Relaxed structures: SrSnSSe

In SrSnSSe, every Sr atom was replaced by Ca or Ba. Each began in the structure of SrSnSSe, and the atoms and the lattice relaxed within its symmetry.

SrSnSSe (Pmm2), relaxed in r2SCAN (our DFT code):
{"group": "Pmm2", "cell": {"a": 4.249, "b": 6.015, "c": 4.463}, "sites": [["S", "1b", 0, 0.5, 0.0752], ["Se", "1c", 0.5, 0, 0.4909], ["Sn", "1d", 0.5, 0.5, 0.455], ["Sr", "1a", 0, 0, 0.9955]]}

SrSnSSe (Pmm2), relaxed in SCAN (GPAW):
{"group": "Pmm2", "cell": {"a": 4.239, "b": 6.0, "c": 4.458}, "sites": [["S", "1b", 0, 0.5, 0.0733], ["Se", "1c", 0.5, 0, 0.4921], ["Sn", "1d", 0.5, 0.5, 0.4552], ["Sr", "1a", 0, 0, 0.996]]}

SrSnSSe (Pmm2), relaxed in WC (SIESTA):
{"group": "Pmm2", "cell": {"a": 4.242, "b": 5.975, "c": 4.312}, "sites": [["S", "1b", 0, 0.5, 0.0439], ["Se", "1c", 0.5, 0, 0.4996], ["Sn", "1d", 0.5, 0.5, 0.4716], ["Sr", "1a", 0, 0, 0.0015]]}

CaSnSSe (Pmm2), relaxed in r2SCAN (our DFT code):
{"group": "Pmm2", "cell": {"a": 4.143, "b": 5.884, "c": 4.218}, "sites": [["Ca", "1a", 0, 0, 0.0051], ["S", "1b", 0, 0.5, 0.0428], ["Se", "1c", 0.5, 0, 0.5013], ["Sn", "1d", 0.5, 0.5, 0.4674]]}

BaSnSSe (Pmm2), unstable to distortion according to a learned potential, relaxed in PBEsol (our DFT code):
{"group": "Pmm2", "cell": {"a": 4.318, "b": 6.04, "c": 4.696}, "sites": [["Ba", "1a", 0, 0, 0.9784], ["S", "1b", 0, 0.5, 0.1101], ["Se", "1c", 0.5, 0, 0.4735], ["Sn", "1d", 0.5, 0.5, 0.4546]]}

BaSnSSe (Pmm2), unstable to distortion according to a learned potential, relaxed in r2SCAN (our DFT code):
{"group": "Pmm2", "cell": {"a": 4.341, "b": 6.118, "c": 4.817}, "sites": [["Ba", "1a", 0, 0, 0.9748], ["S", "1b", 0, 0.5, 0.1202], ["Se", "1c", 0.5, 0, 0.4695], ["Sn", "1d", 0.5, 0.5, 0.4521]]}

BaSnSSe (Pmm2), unstable to distortion according to a learned potential, relaxed in SCAN (GPAW):
{"group": "Pmm2", "cell": {"a": 4.353, "b": 6.115, "c": 4.802}, "sites": [["Ba", "1a", 0, 0, 0.9752], ["S", "1b", 0, 0.5, 0.1175], ["Se", "1c", 0.5, 0, 0.4718], ["Sn", "1d", 0.5, 0.5, 0.4521]]}

BaSnSSe (Pmm2), unstable to distortion according to a learned potential, relaxed in WC (SIESTA):
{"group": "Pmm2", "cell": {"a": 4.358, "b": 6.086, "c": 4.634}, "sites": [["Ba", "1a", 0, 0, 0.9814], ["S", "1b", 0, 0.5, 0.097], ["Se", "1c", 0.5, 0, 0.4782], ["Sn", "1d", 0.5, 0.5, 0.46]]}

BaSnSSe (Pmm2), held on the lattice of SrSnSSe, relaxed in HSE06 (our DFT code):
{"group": "Pmm2", "cell": {"a": 4.245, "b": 6.01, "c": 4.459}, "sites": [["Ba", "1a", 0, 0, 0.9688], ["S", "1b", 0, 0.5, 0.109], ["Se", "1c", 0.5, 0, 0.4664], ["Sn", "1d", 0.5, 0.5, 0.4724]]}

BaSnSSe (Pmm2), held on the lattice of SrSnSSe, relaxed in PBEsol (our DFT code):
{"group": "Pmm2", "cell": {"a": 4.219, "b": 5.942, "c": 4.347}, "sites": [["Ba", "1a", 0, 0, 0.9685], ["S", "1b", 0, 0.5, 0.0998], ["Se", "1c", 0.5, 0, 0.4673], ["Sn", "1d", 0.5, 0.5, 0.481]]}

BaSnSSe (Pmm2), held on the lattice of SrSnSSe, relaxed in r2SCAN (our DFT code):
{"group": "Pmm2", "cell": {"a": 4.25, "b": 6.015, "c": 4.463}, "sites": [["Ba", "1a", 0, 0, 0.9635], ["S", "1b", 0, 0.5, 0.1149], ["Se", "1c", 0.5, 0, 0.4619], ["Sn", "1d", 0.5, 0.5, 0.4763]]}

BaSnSSe (Pmm2), held on the lattice of SrSnSSe, relaxed in WC (SIESTA):
{"group": "Pmm2", "cell": {"a": 4.242, "b": 5.974, "c": 4.312}, "sites": [["Ba", "1a", 0, 0, 0.9771], ["S", "1b", 0, 0.5, 0.0783], ["Se", "1c", 0.5, 0, 0.4765], ["Sn", "1d", 0.5, 0.5, 0.4847]]}
